Relaxed structures: Au3Cu

In Au3Cu, one Au atom in 24 was replaced by Y or Lu. All runs used one cell of 32 atoms, in which the atoms and the lattice relaxed.

Au3Cu (Pm-3m), relaxed in vdW-DF3-opt1 (Quantum ESPRESSO):
{"group": "Pm-3m", "cell": {"a": 3.995}, "sites": [["Au", "3c", 0, 0.5, 0.5], ["Cu", "1a", 0, 0, 0]]}

Y substituting for Au in Au3Cu (Pm-3m), 1 in 24, relaxed in r2SCAN (our DFT code):
{"group": "P4/mmm", "cell": {"a": 8.075, "c": 8.073}, "sites": [["Au", "1b", 0, 0, 0.5], ["Au", "1c", 0.5, 0.5, 0], ["Au", "1d", 0.5, 0.5, 0.5], ["Au", "2e", 0, 0.5, 0.5], ["Au", "2f", 0, 0.5, 0], ["Au", "8s", 0, 0.2522, 0.2518], ["Au", "8t", 0.2503, 0.5, 0.2525], ["Cu", "4j", 0.2598, 0.2598, 0], ["Cu", "4k", 0.2517, 0.2517, 0.5], ["Y", "1a", 0, 0, 0]]}

Y substituting for Au in Au3Cu (Pm-3m), 1 in 24, relaxed in PBEsol (our DFT code):
{"group": "P4/mmm", "cell": {"a": 7.951, "c": 8.092}, "sites": [["Au", "1b", 0, 0, 0.5], ["Au", "1c", 0.5, 0.5, 0], ["Au", "1d", 0.5, 0.5, 0.5], ["Au", "2e", 0, 0.5, 0.5], ["Au", "2f", 0, 0.5, 0], ["Au", "8s", 0, 0.252, 0.2524], ["Au", "8t", 0.2503, 0.5, 0.2521], ["Cu", "4j", 0.2589, 0.2589, 0], ["Cu", "4k", 0.2514, 0.2514, 0.5], ["Y", "1a", 0, 0, 0]]}

Y substituting for Au in Au3Cu (Pm-3m), 1 in 24, relaxed in vdW-DF3-opt1 (Quantum ESPRESSO):
{"group": "P4/mmm", "cell": {"a": 8.023, "c": 8.066}, "sites": [["Au", "1b", 0, 0, 0.5], ["Au", "1c", 0.5, 0.5, 0], ["Au", "1d", 0.5, 0.5, 0.5], ["Au", "2e", 0, 0.5, 0.5], ["Au", "2f", 0, 0.5, 0], ["Au", "8s", 0, 0.2519, 0.2518], ["Au", "8t", 0.2503, 0.5, 0.2522], ["Cu", "4j", 0.2585, 0.2585, 0], ["Cu", "4k", 0.2515, 0.2515, 0.5], ["Y", "1a", 0, 0, 0]]}

Y substituting for Au in Au3Cu (Pm-3m), 1 in 24, relaxed in HSE06 (our DFT code):
{"group": "P4/mmm", "cell": {"a": 8.101, "c": 8.096}, "sites": [["Au", "1b", 0, 0, 0.5], ["Au", "1c", 0.5, 0.5, 0], ["Au", "1d", 0.5, 0.5, 0.5], ["Au", "2e", 0, 0.5, 0.5], ["Au", "2f", 0, 0.5, 0], ["Au", "8s", 0, 0.2523, 0.252], ["Au", "8t", 0.2503, 0.5, 0.2525], ["Cu", "4j", 0.2594, 0.2594, 0], ["Cu", "4k", 0.2517, 0.2517, 0.5], ["Y", "1a", 0, 0, 0]]}

Lu substituting for Au in Au3Cu (Pm-3m), 1 in 24, relaxed in r2SCAN (our DFT code):
{"group": "P4/mmm", "cell": {"a": 8.076, "c": 8.025}, "sites": [["Au", "1b", 0, 0, 0.5], ["Au", "1c", 0.5, 0.5, 0], ["Au", "1d", 0.5, 0.5, 0.5], ["Au", "2e", 0, 0.5, 0.5], ["Au", "2f", 0, 0.5, 0], ["Au", "8s", 0, 0.2509, 0.249], ["Au", "8t", 0.2501, 0.5, 0.2525], ["Cu", "4j", 0.2572, 0.2572, 0], ["Cu", "4k", 0.2509, 0.2509, 0.5], ["Lu", "1a", 0, 0, 0]]}

Lu substituting for Au in Au3Cu (Pm-3m), 1 in 24, relaxed in PBEsol (our DFT code):
{"group": "P4/mmm", "cell": {"a": 7.974, "c": 8.009}, "sites": [["Au", "1b", 0, 0, 0.5], ["Au", "1c", 0.5, 0.5, 0], ["Au", "1d", 0.5, 0.5, 0.5], ["Au", "2e", 0, 0.5, 0.5], ["Au", "2f", 0, 0.5, 0], ["Au", "8s", 0, 0.251, 0.25], ["Au", "8t", 0.2501, 0.5, 0.2521], ["Cu", "4j", 0.2566, 0.2566, 0], ["Cu", "4k", 0.2508, 0.2508, 0.5], ["Lu", "1a", 0, 0, 0]]}

Lu substituting for Au in Au3Cu (Pm-3m), 1 in 24, relaxed in HSE06 (our DFT code):
{"group": "P4/mmm", "cell": {"a": 8.1, "c": 8.065}, "sites": [["Au", "1b", 0, 0, 0.5], ["Au", "1c", 0.5, 0.5, 0], ["Au", "1d", 0.5, 0.5, 0.5], ["Au", "2e", 0, 0.5, 0.5], ["Au", "2f", 0, 0.5, 0], ["Au", "8s", 0, 0.2513, 0.25], ["Au", "8t", 0.2501, 0.5, 0.2524], ["Cu", "4j", 0.2577, 0.2577, 0], ["Cu", "4k", 0.2513, 0.2513, 0.5], ["Lu", "1a", 0, 0, 0]]}
